Magnetic moments of FeMn3O7 (R-3)

The starting structure is that of ZnMn3O7 (R-3), with Zn replaced by Fe.

Method
VASP relaxed the atoms and the lattice in PBE+U, with PBE PAW potentials (O, Mn_pv, Fe_pv), a 520 eV cutoff, Gaussian smearing of 0.05 eV, U = 3.9 eV on Mn d, U = 5.3 eV on Fe d and 4×4×4 k-points along the computed cell's own vectors. r2SCAN was run once at that geometry, with no U, from the same starting spins. The spins are collinear and spin–orbit coupling is left out, so no moment has an orbital part. An atom's moment is the part within a sphere round it, so the atoms' moments needn't add up to the cell's. In a test, such moments on V to Ni lay typically 0.2 to 0.4 μB from measured ordered moments. In a test, a search of spin orders like the one below ended with antiparallel spins for three in four known antiferromagnets, and with parallel ones for seven in eight ferromagnets.

Computing times, on virtual CPUs of a shared server
Method | k-points | Work | Runs | Total CPU time
PBE+U (VASP) | 4×4×4 | 1 cell of 22 atoms, relaxed | 13 | 4.5 h
r2SCAN (VASP) | 4×4×4 | 1 cell of 22 atoms, fixed geometry | 1 | 34 min
A total includes any relaxation, mostly from another method's geometry, and further runs for band edges, spin states, other properties or references, whose cells and meshes can differ.

A machine-learned potential finds that the relaxed structure, once disturbed, distorts and gains about 12 meV per atom or more. In a metal, r2SCAN tends to overstate moments. The PBE+U formation energy is against the pure elements, each relaxed by the same method but with no U on Mn or Fe. It includes the fitted corrections of Wang et al. (2021) that the Materials Project uses: −0.687 eV for each O, −1.668 eV for each Mn and −2.256 eV for each Fe. In a test on known compounds, such values lay typically 0.05 eV per atom from measured enthalpies, and over 0.18 in one case of ten. It doesn't show whether the crystal is stable against other compounds.

Results
Property | Method and value
Net spin moment of the 22-atom cell | PBE+U gives 10.00 μB, r2SCAN gives 9.98 μB
Formation energy | PBE+U gives −1.783 eV/atom
Volume | PBE+U gives 11.64 Å³ per atom

In PBE+U the state given has antiparallel spins that don't cancel, and no gap or one of under 0.1 eV. Its spins started with sizes of 5 μB on Mn and 5 μB on Fe. The crystal was first relaxed from a start with parallel spins, and two other patterns of signs were then tried at that geometry. The lower lay 49 meV per atom of Fe or Mn below the first state, so it was relaxed in its turn and is the one given. The first had parallel spins, with a net moment of 30.00 μB for this cell. An order that wasn't tried may lie lower. The relaxation kept the symmetry of the atoms and their starting spins. Any distortions of under 0.02 Å were then averaged out.

Structure
The crystal is trigonal (R-3). Its 22-atom cell in POSCAR format:
FeMn3O7
1.0
3.8914 2.2467 4.8829
-3.8914 2.2467 4.8829
0 -4.4934 4.8829
O Mn Fe
14 6 2
Direct
0.5623 0.8374 0.4112
0.4112 0.5623 0.8374
0.8374 0.4112 0.5623
0.4377 0.1626 0.5888
0.5888 0.4377 0.1626
0.1626 0.5888 0.4377
0.1208 0.9783 0.6765
0.6765 0.1208 0.9783
0.9783 0.6765 0.1208
0.8792 0.0217 0.3235
0.3235 0.8792 0.0217
0.0217 0.3235 0.8792
0.2595 0.2595 0.2595
0.7405 0.7405 0.7405
0.5793 0.136 0.2843
0.2843 0.5793 0.136
0.136 0.2843 0.5793
0.4207 0.864 0.7157
0.7157 0.4207 0.864
0.864 0.7157 0.4207
0.8756 0.8756 0.8756
0.1244 0.1244 0.1244

Spin moments in μB, in the same order of atoms:
PBE+U: −0.14 −0.14 −0.14 −0.14 −0.14 −0.14 −0.18 −0.18 −0.18 −0.18 −0.18 −0.18 −0.17 −0.17 3.45 3.45 3.45 3.45 3.45 3.45 −4.16 −4.16
r2SCAN: −0.04 −0.04 −0.04 −0.04 −0.04 −0.04 −0.14 −0.14 −0.14 −0.14 −0.14 −0.14 −0.12 −0.12 3.18 3.18 3.18 3.18 3.18 3.18 −3.88 −3.88